Relaxed structures: BiAlO3

Shear strain was applied to BiAlO3 between [1-100] and [11-20]. The strain is the decrease of the right angle between them, in hundredths of a radian. Only the atoms relaxed in the strained cells.

BiAlO3 (R3c), +2.25% shear strain between [1-100] and [11-20], relaxed in r2SCAN (our DFT code):
10
Lattice="-1.5207 2.6689 -4.4522 3.1019 0.0349 -4.4522 -1.5812 -2.7038 -4.4522" pbc="T T T"
Al 0.001 -0.008 -10.397
O 2.114 -1.261 -7.221
O -2.179 -1.221 -7.215
O 0.088 2.492 -7.236
Bi -0.004 -0.001 -6.713
O 0.555 -1.392 -5
O -1.505 0.195 -4.986
O 0.927 1.208 -5.007
Al -0.002 -0.009 -3.719
Bi 0.004 -0.003 -0.035

BiAlO3 (R3c), +2.25% shear strain between [1-100] and [11-20], relaxed in PBEsol (our DFT code):
10
Lattice="-1.518 2.6641 -4.4208 3.0963 0.0348 -4.4208 -1.5783 -2.6989 -4.4208" pbc="T T T"
Al 0.001 -0.007 -10.328
O 2.076 -1.236 -7.151
O 0.087 2.443 -7.168
O -2.134 -1.2 -7.145
Bi -0.006 -0.001 -6.717
O 0.962 1.186 -4.954
O 0.515 -1.414 -4.948
O -1.506 0.236 -4.931
Al -0.001 -0.007 -3.697
Bi 0.006 -0.002 -0.085

BiAlO3 (R3c), +2.25% shear strain between [1-100] and [11-20], relaxed in LDA (CP2K):
10
Lattice="-1.5093 2.6488 -4.3924 3.0785 0.0346 -4.3924 -1.5693 -2.6834 -4.3924" pbc="T T T"
Al 0 -0.006 -10.263
O -2.138 -1.205 -7.095
O 2.084 -1.237 -7.102
O 0.084 2.45 -7.119
Bi -0.006 -0.001 -6.682
O 0.531 -1.398 -4.913
O -1.5 0.214 -4.895
O 0.939 1.192 -4.919
Al 0 -0.007 -3.674
Bi 0.006 -0.002 -0.093

BiAlO3 (R3c), +4.5% shear strain between [1-100] and [11-20], relaxed in r2SCAN (our DFT code):
10
Lattice="-1.4905 2.6514 -4.4522 3.1019 0.0698 -4.4522 -1.6114 -2.7212 -4.4522" pbc="T T T"
Al 0.003 -0.016 -10.397
O -2.178 -1.244 -7.205
O 2.1 -1.233 -7.217
O 0.124 2.495 -7.248
Bi -0.007 -0.002 -6.715
O 0.533 -1.386 -5.003
O -1.51 0.191 -4.973
O 0.932 1.218 -5.017
Al -0.004 -0.018 -3.718
Bi 0.008 -0.007 -0.037

BiAlO3 (R3c), +4.5% shear strain between [1-100] and [11-20], relaxed in PBEsol (our DFT code):
10
Lattice="-1.4878 2.6466 -4.4208 3.0963 0.0697 -4.4208 -1.6085 -2.7163 -4.4208" pbc="T T T"
Al 0.001 -0.013 -10.328
O 0.125 2.447 -7.182
O -2.134 -1.224 -7.135
O 2.067 -1.21 -7.147
Bi -0.012 -0.001 -6.717
O 0.493 -1.408 -4.952
O 0.964 1.197 -4.963
O -1.513 0.23 -4.917
Al -0.002 -0.014 -3.696
Bi 0.01 -0.004 -0.086

BiAlO3 (R3c), +4.5% shear strain between [1-100] and [11-20], relaxed in LDA (CP2K):
10
Lattice="-1.4793 2.6315 -4.3924 3.0785 0.0693 -4.3924 -1.5993 -2.7007 -4.3924" pbc="T T T"
Al 0.001 -0.013 -10.263
O -2.137 -1.229 -7.085
O 2.075 -1.211 -7.098
O 0.122 2.454 -7.133
Bi -0.012 -0.001 -6.683
O 0.508 -1.393 -4.917
O -1.508 0.208 -4.881
O 0.94 1.203 -4.929
Al -0.001 -0.013 -3.674
Bi 0.012 -0.004 -0.094

BiAlO3 (R3c), +6.75% shear strain between [1-100] and [11-20], relaxed in r2SCAN (our DFT code):
10
Lattice="-1.4603 2.634 -4.4522 3.1019 0.1047 -4.4522 -1.6416 -2.7387 -4.4522" pbc="T T T"
Al 0.003 -0.023 -10.396
O 0.161 2.494 -7.261
O -2.175 -1.265 -7.195
O 2.086 -1.204 -7.213
Bi -0.012 -0.001 -6.718
O 0.509 -1.381 -5.006
O -1.516 0.192 -4.959
O 0.939 1.227 -5.026
Bi -1.449 2.622 -4.492
Al -0.006 -0.027 -3.717

BiAlO3 (R3c), +6.75% shear strain between [1-100] and [11-20], relaxed in PBEsol (our DFT code):
10
Lattice="-1.4577 2.6292 -4.4208 3.0963 0.1045 -4.4208 -1.6387 -2.7337 -4.4208" pbc="T T T"
Al 0.001 -0.02 -10.327
O 0.163 2.449 -7.195
O -2.132 -1.247 -7.126
O 2.057 -1.183 -7.143
Bi -0.017 0 -6.718
O 0.47 -1.402 -4.956
O 0.966 1.206 -4.973
O -1.519 0.225 -4.904
Al -0.004 -0.021 -3.695
Bi 0.015 -0.008 -0.087

BiAlO3 (R3c), +6.75% shear strain between [1-100] and [11-20], relaxed in r2SCAN+D3(BJ) (our DFT code):
10
Lattice="-1.4544 2.6234 -4.4241 3.0895 0.1043 -4.4241 -1.635 -2.7277 -4.4241" pbc="T T T"
Al 0.003 -0.022 -10.332
O 2.074 -1.194 -7.158
O 0.162 2.478 -7.209
O -2.157 -1.258 -7.142
Bi -0.013 -0.003 -6.696
O 0.499 -1.38 -4.968
O 0.939 1.219 -4.987
O -1.513 0.197 -4.919
Al -0.005 -0.025 -3.695
Bi 0.012 -0.013 -0.06

BiAlO3 (R3c), +6.75% shear strain between [1-100] and [11-20], relaxed in LDA (CP2K):
10
Lattice="-1.4493 2.6141 -4.3924 3.0785 0.1039 -4.3924 -1.6293 -2.718 -4.3924" pbc="T T T"
Al 0 -0.019 -10.262
O -2.136 -1.252 -7.075
O 2.064 -1.185 -7.094
O 0.159 2.455 -7.146
Bi -0.019 0 -6.684
O 0.486 -1.388 -4.92
O -1.512 0.203 -4.87
O 0.944 1.212 -4.937
Al -0.002 -0.02 -3.673
Bi 0.017 -0.006 -0.095
